Relaxed structures: Pt3Cd3Ga2

A uniaxial stress strained Pt3Cd3Ga2 along [001]. Positive strain is tensile. Indices refer to the conventional cell of the ordered crystal (Pmm2). The atoms and the rest of the lattice relaxed, so that the only stress is the imposed one.

Pt3Cd3Ga2 (Pmm2), -0.8% uniaxial strain along [001], relaxed in PBE (GPAW) (doubtful):
{"group": "Pmm2", "cell": {"a": 4.179, "b": 7.331, "c": 4.826}, "sites": [["Cd", "1b", 0, 0.5, 0.2537], ["Cd", "2h", 0.5, 0.2136, 0.1816], ["Ga", "1a", 0, 0, 0.452], ["Ga", "1d", 0.5, 0.5, 0.7112], ["Pt", "1c", 0.5, 0, 0.7097], ["Pt", "2g", 0, 0.2941, 0.7551]]}

Pt3Cd3Ga2 (Pmm2), +0.8% uniaxial strain along [001], relaxed in PBE (GPAW) (doubtful):
{"group": "Pmm2", "cell": {"a": 4.181, "b": 7.252, "c": 4.904}, "sites": [["Cd", "1b", 0, 0.5, 0.259], ["Cd", "2h", 0.5, 0.2123, 0.1758], ["Ga", "1a", 0, 0, 0.4533], ["Ga", "1d", 0.5, 0.5, 0.7099], ["Pt", "1c", 0.5, 0, 0.706], ["Pt", "2g", 0, 0.2941, 0.7601]]}

Pt3Cd3Ga2 (Pmm2), +1.6% uniaxial strain along [001], relaxed in PBE (GPAW) (doubtful):
{"group": "Pmm2", "cell": {"a": 4.179, "b": 7.218, "c": 4.942}, "sites": [["Cd", "1b", 0, 0.5, 0.2611], ["Cd", "2h", 0.5, 0.2118, 0.1733], ["Ga", "1a", 0, 0, 0.4541], ["Ga", "1d", 0.5, 0.5, 0.7091], ["Pt", "1c", 0.5, 0, 0.7052], ["Pt", "2g", 0, 0.2941, 0.7619]]}

Pt3Cd3Ga2 (Pmm2), +1.6% uniaxial strain along [001], other dimensions held, relaxed in PBE (GPAW) (doubtful):
{"group": "Pmm2", "cell": {"a": 4.181, "b": 7.289, "c": 4.942}, "sites": [["Cd", "1b", 0, 0.5, 0.258], ["Cd", "2h", 0.5, 0.2112, 0.1741], ["Ga", "1a", 0, 0, 0.4579], ["Ga", "1d", 0.5, 0.5, 0.7104], ["Pt", "1c", 0.5, 0, 0.7076], ["Pt", "2g", 0, 0.2952, 0.7589]]}
